Relaxed structures: ZnO

In ZnO, every Zn atom was replaced by Mg or Cd. Each began in the structure of ZnO, and the atoms and the lattice relaxed within its symmetry.

MgO (P63mc), relaxed in PBE+D3(BJ) (GPAW):
{"group": "P6_3mc", "cell": {"a": 3.299, "c": 5.036}, "sites": [["Mg", "2b", "1/3", "2/3", 0.9922], ["O", "2b", "1/3", "2/3", 0.3881]]}

MgO (P63mc), relaxed in PBE (SIESTA):
{"group": "P6_3mc", "cell": {"a": 3.362, "c": 5.057}, "sites": [["Mg", "2b", "1/3", "2/3", 0.9898], ["O", "2b", "1/3", "2/3", 0.3905]]}

CdO (P63mc), relaxed in PBE+D3(BJ) (GPAW):
{"group": "P6_3mc", "cell": {"a": 3.643, "c": 5.723}, "sites": [["Cd", "2b", "1/3", "2/3", 0.9961], ["O", "2b", "1/3", "2/3", 0.3842]]}

CdO (P63mc), relaxed in PBE (SIESTA):
{"group": "P6_3mc", "cell": {"a": 3.696, "c": 5.76}, "sites": [["Cd", "2b", "1/3", "2/3", 0.9951], ["O", "2b", "1/3", "2/3", 0.3852]]}

MgO (P63mc), held on the lattice of ZnO, relaxed in r2SCAN (VASP):
{"group": "P6_3mc", "cell": {"a": 3.238, "c": 5.231}, "sites": [["Mg", "2b", "1/3", "2/3", 0.9997], ["O", "2b", "1/3", "2/3", 0.3806]]}

MgO (P63mc), held on the lattice of ZnO, relaxed in PBE+D3(BJ) (GPAW):
{"group": "P6_3mc", "cell": {"a": 3.257, "c": 5.259}, "sites": [["Mg", "2b", "1/3", "2/3", 0.9997], ["O", "2b", "1/3", "2/3", 0.3807]]}

MgO (P63mc), held on the lattice of ZnO, relaxed in PBE (SIESTA):
{"group": "P6_3mc", "cell": {"a": 3.285, "c": 5.263}, "sites": [["Mg", "2b", "1/3", "2/3", 0.9987], ["O", "2b", "1/3", "2/3", 0.3816]]}
